Relaxed structures: Ti8Si2C3N

Shear strain was applied to Ti8Si2C3N between [001] and [010]. The strain is the decrease of the right angle between them, in hundredths of a radian. Indices refer to the conventional cell of the ordered crystal (Cm). Only the atoms relaxed in the strained cells.

Ti8Si2C3N (Cm), relaxed in r2SCAN+rVV10:
{"group": "Cm", "cell": {"a": 10.313, "b": 3.126, "c": 10.821, "beta": 90.1}, "sites": [["C", "2a", 0.1346, 0.5, 0.4376], ["C", "2a", 0.3649, 0, 0.5605], ["C", "2a", 0.3655, 0, 0.9407], ["N", "2a", 0.1362, 0.5, 0.0616], ["Si", "2a", 0.1099, 0, 0.7507], ["Si", "2a", 0.3918, 0.5, 0.2492], ["Ti", "2a", 0.0812, 0.5, 0.2473], ["Ti", "2a", 0.2366, 0.5, 0.8961], ["Ti", "2a", 0.2366, 0.5, 0.6059], ["Ti", "2a", 0.2623, 0, 0.1065], ["Ti", "2a", 0.2627, 0, 0.3922], ["Ti", "2a", 0.4186, 0, 0.7512], ["Ti", "2a", 0.4995, 0.5, 0.4989], ["Ti", "2a", 0.4997, 0.5, 0.0017]]}

Ti8Si2C3N (Cm), +1.5% shear strain between [001] and [010], relaxed in r2SCAN:
14
Lattice="0.0224 1.5671 5.1652 0.001 1.5669 -5.1652 -10.8382 -0.0818 0.0063" pbc="T T T"
Ti -10.819 1.484 -5.154
Ti -5.43 1.526 -5.157
Si -8.135 1.506 -4.042
Ti -4.265 1.532 -2.444
Ti -1.119 1.561 -2.445
N -10.161 1.492 -1.402
C -6.087 1.521 -1.387
Ti -8.148 1.505 -0.833
Ti -2.683 1.546 0.841
C -4.75 1.531 1.399
C -0.628 1.562 1.39
Ti -9.668 1.493 2.462
Ti -6.57 1.52 2.456
Si -2.682 1.546 4.031

Ti8Si2C3N (Cm), +1.5% shear strain between [001] and [010], relaxed in PBEsol:
14
Lattice="0.0256 1.5524 5.1201 -0.0024 1.5522 -5.1201 -10.8017 -0.081 -0.0007" pbc="T T T"
Ti -5.415 1.511 -5.115
Si -8.105 1.492 -4.002
Ti -4.257 1.518 -2.424
Ti -1.112 1.546 -2.424
N -10.13 1.478 -1.392
C -6.066 1.507 -1.373
Ti -8.122 1.491 -0.842
Ti -10.758 3.023 -0.002
Ti -2.673 1.532 0.84
C -4.731 1.517 1.38
C -0.627 1.547 1.373
Ti -9.642 1.479 2.437
Ti -6.539 1.506 2.432
Si -2.674 1.532 3.986

Ti8Si2C3N (Cm), +1.5% shear strain between [001] and [010], relaxed in r2SCAN+rVV10:
14
Lattice="0.023 1.5631 5.1567 0.0003 1.5629 -5.1567 -10.8213 -0.0815 0.0049" pbc="T T T"
Ti -10.802 1.48 -5.148
Ti -5.422 1.522 -5.149
Si -8.122 1.502 -4.037
Ti -4.258 1.528 -2.438
Ti -1.118 1.557 -2.439
N -10.146 1.488 -1.401
C -6.077 1.517 -1.385
Ti -8.136 1.501 -0.834
Ti -2.679 1.542 0.841
C -4.742 1.527 1.396
C -0.627 1.558 1.387
Ti -9.652 1.49 2.456
Ti -6.56 1.516 2.45
Si -2.677 1.542 4.025

Ti8Si2C3N (Cm), +1.5% shear strain between [001] and [010], relaxed in HSE06:
14
Lattice="0.0239 1.5583 5.1391 -0.0006 1.5581 -5.1391 -10.788 -0.0813 0.0029" pbc="T T T"
Ti -10.77 1.476 -5.128
Ti -5.406 1.517 -5.132
Si -8.098 1.497 -4.03
Ti -4.251 1.524 -2.431
Ti -1.109 1.552 -2.43
N -10.108 1.484 -1.402
C -6.064 1.512 -1.385
Ti -8.113 1.497 -0.832
Ti -2.669 1.537 0.841
C -4.724 1.522 1.393
C -0.628 1.553 1.387
Ti -9.623 1.486 2.442
Ti -6.539 1.512 2.44
Si -2.67 1.537 4.011

Ti8Si2C3N (Cm), +1.5% shear strain between [001] and [010], relaxed in HSEsol:
14
Lattice="0.024 1.5464 5.1034 -0.0008 1.5462 -5.1034 -10.7346 -0.0807 0.0024" pbc="T T T"
Ti -10.716 1.465 -5.097
Ti -5.38 1.506 -5.097
Si -8.057 1.486 -3.998
Ti -4.23 1.512 -2.413
Ti -1.104 1.54 -2.412
N -10.06 1.472 -1.39
C -6.034 1.501 -1.374
Ti -8.073 1.485 -0.83
Ti -2.656 1.525 0.838
C -4.7 1.511 1.381
C -0.625 1.541 1.375
Ti -9.577 1.474 2.426
Ti -6.504 1.5 2.422
Si -2.657 1.525 3.981

Ti8Si2C3N (Cm), +3% shear strain between [001] and [010], relaxed in r2SCAN:
14
Lattice="0.0341 1.5672 5.1652 0.0127 1.5668 -5.1652 -10.8382 -0.1635 0.0063" pbc="T T T"
Ti -5.418 1.484 -5.156
Si -8.123 1.445 -4.044
Ti -4.254 1.497 -2.443
Ti -1.107 1.555 -2.445
N -10.149 1.417 -1.403
C -6.075 1.475 -1.387
Ti -8.137 1.443 -0.833
Ti -10.774 2.968 0.011
Ti -2.672 1.525 0.841
C -4.738 1.495 1.4
C -0.616 1.557 1.39
Ti -9.656 1.42 2.462
Ti -6.559 1.473 2.457
Si -2.67 1.525 4.032

Ti8Si2C3N (Cm), +3% shear strain between [001] and [010], relaxed in PBEsol:
14
Lattice="0.0373 1.5525 5.1201 0.0093 1.5521 -5.1201 -10.8017 -0.162 -0.0007" pbc="T T T"
Ti -5.404 1.47 -5.114
Si -8.093 1.431 -4.004
Ti -4.245 1.484 -2.424
Ti -1.1 1.54 -2.424
N -10.118 1.403 -1.392
C -6.055 1.461 -1.373
Ti -8.111 1.429 -0.842
Ti -10.735 2.941 -0.003
Ti -2.662 1.511 0.841
C -4.719 1.481 1.38
C -0.616 1.542 1.373
Ti -9.63 1.406 2.437
Ti -6.528 1.459 2.432
Si -2.662 1.511 3.988

Ti8Si2C3N (Cm), +3% shear strain between [001] and [010], relaxed in r2SCAN+rVV10:
14
Lattice="0.0347 1.5632 5.1567 0.012 1.5628 -5.1567 -10.8213 -0.1631 0.0049" pbc="T T T"
Ti -5.411 1.48 -5.148
Si -8.11 1.441 -4.038
Ti -4.246 1.494 -2.438
Ti -1.106 1.551 -2.439
N -10.134 1.413 -1.401
C -6.066 1.471 -1.385
Ti -8.124 1.439 -0.834
Ti -10.756 2.961 0.008
Ti -2.667 1.521 0.841
C -4.73 1.491 1.396
C -0.615 1.553 1.387
Ti -9.64 1.416 2.455
Ti -6.549 1.469 2.45
Si -2.666 1.521 4.026

Ti8Si2C3N (Cm), +3% shear strain between [001] and [010], relaxed in HSE06:
14
Lattice="0.0355 1.5584 5.1391 0.011 1.558 -5.1391 -10.788 -0.1626 0.0029" pbc="T T T"
Ti -10.759 1.393 -5.128
Ti -5.394 1.476 -5.132
Si -8.086 1.437 -4.032
Ti -4.24 1.489 -2.431
Ti -1.097 1.546 -2.43
N -10.097 1.409 -1.402
C -6.053 1.466 -1.385
Ti -8.101 1.435 -0.832
Ti -2.658 1.516 0.842
C -4.712 1.487 1.393
C -0.616 1.548 1.386
Ti -9.611 1.413 2.442
Ti -6.527 1.465 2.44
Si -2.659 1.516 4.012

Ti8Si2C3N (Cm), +3% shear strain between [001] and [010], relaxed in HSEsol:
14
Lattice="0.0356 1.5465 5.1034 0.0107 1.5461 -5.1034 -10.7346 -0.1614 0.0024" pbc="T T T"
Ti -5.368 1.465 -5.097
Si -8.045 1.426 -4
Ti -4.218 1.478 -2.413
Ti -1.092 1.534 -2.412
N -10.049 1.398 -1.391
C -6.022 1.455 -1.374
Ti -8.062 1.424 -0.831
Ti -10.669 2.929 0.006
Ti -2.644 1.504 0.838
C -4.688 1.475 1.382
C -0.613 1.536 1.375
Ti -9.566 1.402 2.426
Ti -6.493 1.454 2.422
Si -2.645 1.505 3.983

Ti8Si2C3N (Cm), +4.5% shear strain between [001] and [010], relaxed in r2SCAN:
14
Lattice="0.0458 1.5673 5.1652 0.0243 1.5667 -5.1653 -10.8382 -0.2453 0.0063" pbc="T T T"
Ti -5.407 1.443 -5.156
Si -8.111 1.383 -4.046
Ti -4.242 1.462 -2.443
Ti -1.095 1.549 -2.445
N -10.137 1.342 -1.403
C -6.064 1.428 -1.387
Ti -8.125 1.381 -0.833
Ti -10.75 2.885 0.011
Ti -2.66 1.504 0.842
C -4.726 1.459 1.4
C -0.605 1.551 1.39
Ti -9.644 1.346 2.462
Ti -6.547 1.426 2.457
Si -2.658 1.504 4.035

Ti8Si2C3N (Cm), +4.5% shear strain between [001] and [010], relaxed in PBEsol:
14
Lattice="0.0489 1.5526 5.1201 0.0209 1.552 -5.1201 -10.8017 -0.243 -0.0007" pbc="T T T"
Ti -5.392 1.429 -5.114
Si -8.081 1.371 -4.006
Ti -4.234 1.449 -2.424
Ti -1.088 1.534 -2.424
N -10.106 1.328 -1.393
C -6.044 1.415 -1.373
Ti -8.099 1.368 -0.842
Ti -10.712 2.859 -0.003
Ti -2.65 1.49 0.841
C -4.707 1.445 1.38
C -0.604 1.537 1.373
Ti -9.618 1.333 2.436
Ti -6.516 1.412 2.432
Si -2.65 1.49 3.991

Ti8Si2C3N (Cm), +4.5% shear strain between [001] and [010], relaxed in r2SCAN+rVV10:
14
Lattice="0.0463 1.5633 5.1567 0.0237 1.5627 -5.1567 -10.8213 -0.2446 0.0049" pbc="T T T"
Ti -5.399 1.439 -5.148
Si -8.099 1.38 -4.041
Ti -4.235 1.459 -2.438
Ti -1.095 1.545 -2.439
N -10.122 1.338 -1.401
C -6.055 1.425 -1.385
Ti -8.113 1.377 -0.834
Ti -10.733 2.878 0.008
Ti -2.656 1.5 0.842
C -4.718 1.455 1.396
C -0.604 1.548 1.387
Ti -9.628 1.343 2.455
Ti -6.537 1.422 2.45
Si -2.654 1.5 4.029

Ti8Si2C3N (Cm), +4.5% shear strain between [001] and [010], relaxed in HSE06:
14
Lattice="0.0471 1.5585 5.1391 0.0226 1.5579 -5.1391 -10.788 -0.2439 0.0029" pbc="T T T"
Ti -5.383 1.435 -5.133
Si -8.075 1.376 -4.034
Ti -4.228 1.454 -2.431
Ti -1.085 1.54 -2.429
N -10.085 1.335 -1.402
C -6.041 1.42 -1.385
Ti -8.089 1.373 -0.833
Ti -10.7 2.869 0.012
Ti -2.646 1.495 0.842
C -4.701 1.451 1.393
C -0.605 1.542 1.387
Ti -9.599 1.34 2.442
Ti -6.515 1.419 2.44
Si -2.647 1.495 4.015

Ti8Si2C3N (Cm), +4.5% shear strain between [001] and [010], relaxed in HSEsol:
14
Lattice="0.0471 1.5466 5.1034 0.0223 1.546 -5.1034 -10.7346 -0.242 0.0024" pbc="T T T"
Ti -5.357 1.424 -5.097
Si -8.033 1.365 -4.002
Ti -4.206 1.444 -2.413
Ti -1.08 1.528 -2.412
N -10.037 1.324 -1.391
C -6.011 1.41 -1.374
Ti -8.05 1.363 -0.831
Ti -10.646 2.848 0.007
Ti -2.633 1.483 0.838
C -4.676 1.44 1.382
C -0.602 1.531 1.375
Ti -9.554 1.329 2.426
Ti -6.481 1.408 2.422
Si -2.634 1.484 3.985
